Relaxed structures: Co3Au

Films of Co3Au with (111) faces were cut to different thicknesses. Each has the bulk's composition, and bare surfaces. The in-plane lattice was held at the bulk's, and all atoms relaxed.

The (111) surface of Co3Au (Pm-3m), 4.2 Å film, spin-polarized, relaxed in PBEsol (VASP):
8
Lattice="5.1503 0 0 -2.5752 4.4603 0 0 0 15.1026" pbc="T T F"
Au 3.863 0.743 6.377
Co 1.288 0.848 6.598
Co 0.091 2.921 6.598
Co 2.485 2.921 6.598
Co 0.091 1.539 8.505
Co 2.485 1.539 8.505
Co 1.288 3.612 8.505
Au -1.288 3.717 8.726

The (111) surface of Co3Au (Pm-3m), 6.3 Å film, spin-polarized, relaxed in PBEsol (VASP):
12
Lattice="5.1503 0 0 -2.5752 4.4603 0 0 0 17.2052" pbc="T T F"
Au 3.863 0.743 6.41
Co 1.288 0.864 6.6
Co 0.104 2.913 6.6
Co 2.471 2.913 6.6
Co 0 1.487 8.603
Co 2.575 1.487 8.603
Au -1.288 3.717 8.603
Co 1.288 3.717 8.603
Co 2.679 0.06 10.605
Co 5.046 0.06 10.605
Co 3.863 2.11 10.605
Au 1.288 2.23 10.795

The (111) surface of Co3Au (Pm-3m), 8.4 Å film, spin-polarized, relaxed in PBEsol (VASP):
16
Lattice="5.1503 0 0 -2.5752 4.4603 0 0 0 19.3078" pbc="T T F"
Au 3.863 0.743 6.361
Co 1.288 0.855 6.608
Co 0.097 2.918 6.608
Co 2.478 2.918 6.608
Co -0.012 1.48 8.543
Co 2.587 1.48 8.543
Co 1.288 3.73 8.543
Au -1.288 3.717 8.656
Au 1.288 2.23 10.651
Co 2.587 0.007 10.765
Co 5.139 0.007 10.765
Co 3.863 2.217 10.765
Co 1.288 0.632 12.7
Co -0.097 3.029 12.7
Co 2.672 3.029 12.7
Au 3.863 0.743 12.947
